Crystal record: Zr2PtIr3Si4 (P-4m2)

Zr2PtIr3Si4 was built from Zr2PtNi3Si4 (P-4m2) by replacing Ni by Ir.

How was it computed?
r2SCAN: meta-GGA DFT (our DFT code), gave the structure
HSE06: hybrid DFT (our DFT code), relaxed for itself
PBEsol: plane-wave DFT (our DFT code), relaxed for itself
HISS+SOC: hybrid DFT (our DFT code), relaxed for itself

Computing times, on virtual CPUs of a shared AMD EPYC server
Method | k-points | One run
r2SCAN (our DFT code) | 8×8×3 | 50 s on 1 CPU
r2SCAN (VASP) | 8×8×3 | not given
PBEsol (our DFT code) | 8×8×3 | 36 s on 1 CPU
SCAN (VASP) | 8×8×3 | not given
HSE06 (our DFT code) | 8×8×3 | 75 s on 4 CPUs
HISS+SOC (our DFT code) | 8×8×3 | 3.7 min on 16 CPUs
One run is the wall time to compute the 10-atom cell from scratch, at fixed geometry with those k-points, plus any analysis of its bands, orbitals and charges, which differs between methods.

HSE06 tends to make a metal's bands too wide and its moments too large, so a GGA is often nearer to measurement. HISS+SOC tends to make a metal's bands too wide and its moments too large, so a GGA is often nearer to measurement. HISS is a doubly range-separated hybrid on PBE, with exact exchange only at middle range. The density of states is a broadened average over interpolated bands, and can be 20% or more from the value at the Fermi level itself.

Where are the atoms?
The crystal is tetragonal (P-4m2). Its primitive cell in POSCAR format:
Zr2PtIr3Si4
1.0
3.9655 0 0
0 3.9655 0
0 0 10.0337
Si Ir Zr Pt
4 3 2 1
Direct
0.5 0.5 0.5
0 0 0.5
0 0.5 0.8586
0.5 0 0.1414
0 0 0
0 0.5 0.63
0.5 0 0.37
0 0.5 0.2467
0.5 0 0.7533
0.5 0.5 0

What does the calculation predict?
Property | r2SCAN | HSE06 | PBEsol | HISS+SOC
Formation energy (eV/atom) | −0.988 | −1.086 | −0.959 | n/a
Volume per atom (Å³) | 15.78 | 15.62 | 15.61 | 15.43
Bulk modulus (GPa) | 220 | 228 | 221 | n/a
Density of states at E_F (states/eV per atom) | 0.31 | 0.25 | 0.36 | 0.25
Shear modulus (GPa) | 63 | 73 | 63 | n/a
Debye temperature from elasticity (K) | 317 | 340 | 316 | n/a

It has no band gap in r2SCAN, and the states at the Fermi level are mainly Zr d and Ir d. It has none in HSE06 or HISS+SOC either. VdW-DF2 in the program VASP disagrees on the volume per atom, giving 17.15 Å³.

What is known of its stability?
At 0 K, PBEsol finds no imaginary vibration at the zone centre.